Relaxed structures: RhCo

Hydrostatic pressure was applied to RhCo. The atoms and the lattice relaxed at each pressure.

RhCo (R-3m), at 4 GPa, spin-polarized, relaxed in PBEsol (GPAW):
{"group": "R-3m", "cell": {"a": 2.599, "c": 12.441}, "sites": [["Co", "3b", 0, 0, 0.5], ["Rh", "3a", 0, 0, 0]]}

RhCo (R-3m), at 8 GPa, spin-polarized, relaxed in PBEsol (GPAW):
{"group": "R-3m", "cell": {"a": 2.587, "c": 12.358}, "sites": [["Co", "3b", 0, 0, 0.5], ["Rh", "3a", 0, 0, 0]]}

RhCo (R-3m), at 12 GPa, spin-polarized, relaxed in PBEsol (GPAW):
{"group": "R-3m", "cell": {"a": 2.575, "c": 12.277}, "sites": [["Co", "3b", 0, 0, 0.5], ["Rh", "3a", 0, 0, 0]]}
